Relaxed structures: LaNiBN

Films of LaNiBN with (100) faces were cut to different thicknesses. Each has the bulk's composition, and bare surfaces. The in-plane lattice was held at the bulk's, and all atoms relaxed.

The (100) surface of LaNiBN (P4/nmm), 7.5 Å film, relaxed in PBE (VASP):
16
Lattice="3.7499 0 0 0 7.4538 0 0 0 18.6251" pbc="T T F"
La 1.875 1.331 6.503
B 1.875 4.857 6.594
N 1.875 6.244 6.613
Ni 0 3.831 6.711
N 0 1.18 8.214
B 0 2.63 8.357
Ni 1.875 3.708 8.44
La 0 6.14 8.379
La 1.875 1.314 10.246
Ni 0 3.746 10.185
B 1.875 4.823 10.268
N 1.875 6.274 10.411
Ni 1.875 3.623 11.914
N 0 1.21 12.012
B 0 2.596 12.031
La 0 6.123 12.122
